Orthorhombic Cs2PbMgBr6 from first principles

This crystal was derived from Cs2PbZnBr6 (Pmm2; itself made from CsInBr3 by substitution) by replacing Zn by Mg.

Method
LDA: plane-wave DFT (our DFT code), gave the structure
HSE06@PBE: hybrid DFT (GPAW), at the LDA geometry
SevenNet-l3i5: machine-learned potential, relaxed for itself

Computing times, on virtual CPUs of a shared Intel Xeon (Granite Rapids) server
Method | k-points | One run
LDA (our DFT code) | 5×3×5 | 2.9 min on 1 CPU
r2SCAN+rVV10 (our DFT code) | 5×3×5 | 2.1 min on 2 CPUs
HSE06@PBE (GPAW) | 3×2×3 | not given
SevenNet-l3i5 | n/a | under 1 s on 1 CPU
One run is the wall time to compute the 10-atom cell from scratch, at fixed geometry with those k-points, plus any analysis of its bands, orbitals and charges, which differs between methods.

A machine-learned potential finds that this structure, once disturbed, distorts and gains at least 13 meV per atom. Spin-orbit coupling is left out of the properties listed below, though the crystal holds Pb. The formation energy's elemental references include the Br2 molecule. In LDA, the conduction edge lies off the points of symmetry and was only roughly located, which at times puts the electron mass 10% or more off.

Structure
The crystal is orthorhombic (Pmm2). Its primitive cell in POSCAR format:
Cs2PbMgBr6
1.0
5.5706 0 0
0 10.788 0
0 0 5.6689
Mg Br Cs Pb
1 6 2 1
Direct
0 0 0.4569
0.5 0 0.4883
0 0 0.0055
0 0.23 0.5305
0.5 0.5 0.4253
0 0.5 0.9819
0 0.77 0.5305
0.5 0.2323 0.9872
0.5 0.7677 0.9872
0 0.5 0.4832

Stability
At 0 K, LDA finds it unstable, with imaginary vibration at the zone centre (down to 47i cm⁻¹).

Properties
Property | Method and value
Band gap (eV) | LDA gives 1.90, HSE06@PBE gives 2.47
Formation energy (eV/atom) | LDA gives −1.699, SevenNet-l3i5 gives −1.531
Volume per atom (Å³) | LDA gives 34.07, SevenNet-l3i5 gives 38.88
Harmonic-mean electron mass (m_e) | LDA gives 0.228
Harmonic-mean hole mass (m_e) | LDA gives 0.26
Highest TO phonon at Γ (cm⁻¹) | LDA gives 307, SevenNet-l3i5 gives 261

In LDA the gap is indirect; the valence edge is mainly Br p and Pb s; the conduction edge is mainly Pb p. Local-orbital PBE in the program SIESTA disagrees on the harmonic-mean hole mass, giving 0.47 m_e.